Relaxed structures: InN

Biaxial strain was applied to InN in the (001) plane. Positive strain is tensile. The atoms and the rest of the lattice relaxed, so that the only stress is the imposed one.

InN (F-43m), relaxed in PBE+D3(BJ) (CP2K):
{"group": "F-43m", "cell": {"a": 5.039}, "sites": [["In", "4a", 0, 0, 0], ["N", "4c", 0.25, 0.25, 0.25]]}

InN (F-43m), -1% biaxial strain in the (001) plane, relaxed in PBEsol (GPAW):
{"group": "I-4m2", "cell": {"a": 3.486, "c": 5.046}, "sites": [["In", "2a", 0, 0, 0], ["N", "2d", 0, 0.5, 0.75]]}

InN (F-43m), -1% biaxial strain in the (001) plane, relaxed in LDA (VASP):
{"group": "I-4m2", "cell": {"a": 3.462, "c": 5.013}, "sites": [["In", "2a", 0, 0, 0], ["N", "2d", 0, 0.5, 0.75]]}

InN (F-43m), -1% biaxial strain in the (001) plane, relaxed in PBE+D3(BJ) (CP2K):
{"group": "I-4m2", "cell": {"a": 3.527, "c": 5.105}, "sites": [["In", "2a", 0, 0, 0], ["N", "2d", 0, 0.5, 0.75]]}

InN (F-43m), -2% biaxial strain in the (001) plane, relaxed in PBEsol (GPAW):
{"group": "I-4m2", "cell": {"a": 3.451, "c": 5.11}, "sites": [["In", "2a", 0, 0, 0], ["N", "2d", 0, 0.5, 0.75]]}

InN (F-43m), -2% biaxial strain in the (001) plane, relaxed in LDA (VASP):
{"group": "I-4m2", "cell": {"a": 3.427, "c": 5.077}, "sites": [["In", "2a", 0, 0, 0], ["N", "2d", 0, 0.5, 0.75]]}

InN (F-43m), -2% biaxial strain in the (001) plane, relaxed in PBE+D3(BJ) (CP2K):
{"group": "I-4m2", "cell": {"a": 3.492, "c": 5.169}, "sites": [["In", "2a", 0, 0, 0], ["N", "2d", 0, 0.5, 0.75]]}

InN (F-43m), -3% biaxial strain in the (001) plane, relaxed in PBEsol (GPAW):
{"group": "I-4m2", "cell": {"a": 3.415, "c": 5.173}, "sites": [["In", "2a", 0, 0, 0], ["N", "2d", 0, 0.5, 0.75]]}

InN (F-43m), -3% biaxial strain in the (001) plane, relaxed in LDA (VASP):
{"group": "I-4m2", "cell": {"a": 3.392, "c": 5.14}, "sites": [["In", "2a", 0, 0, 0], ["N", "2d", 0, 0.5, 0.75]]}

InN (F-43m), -3% biaxial strain in the (001) plane, relaxed in r2SCAN (VASP):
{"group": "I-4m2", "cell": {"a": 3.432, "c": 5.196}, "sites": [["In", "2a", 0, 0, 0], ["N", "2d", 0, 0.5, 0.75]]}

InN (F-43m), -3% biaxial strain in the (001) plane, relaxed in PBE+D3(BJ) (CP2K):
{"group": "I-4m2", "cell": {"a": 3.456, "c": 5.231}, "sites": [["In", "2a", 0, 0, 0], ["N", "2d", 0, 0.5, 0.75]]}

InN (F-43m), -3% biaxial strain in the (001) plane, other dimensions held, relaxed in PBEsol (GPAW):
{"group": "I-4m2", "cell": {"a": 3.415, "c": 4.98}, "sites": [["In", "2a", 0, 0, 0], ["N", "2d", 0, 0.5, 0.75]]}

InN (F-43m), -3% biaxial strain in the (001) plane, other dimensions held, relaxed in LDA (VASP):
{"group": "I-4m2", "cell": {"a": 3.392, "c": 4.946}, "sites": [["In", "2a", 0, 0, 0], ["N", "2d", 0, 0.5, 0.75]]}

InN (F-43m), -3% biaxial strain in the (001) plane, other dimensions held, relaxed in PBE+D3(BJ) (CP2K):
{"group": "I-4m2", "cell": {"a": 3.456, "c": 5.039}, "sites": [["In", "2a", 0, 0, 0], ["N", "2d", 0, 0.5, 0.75]]}
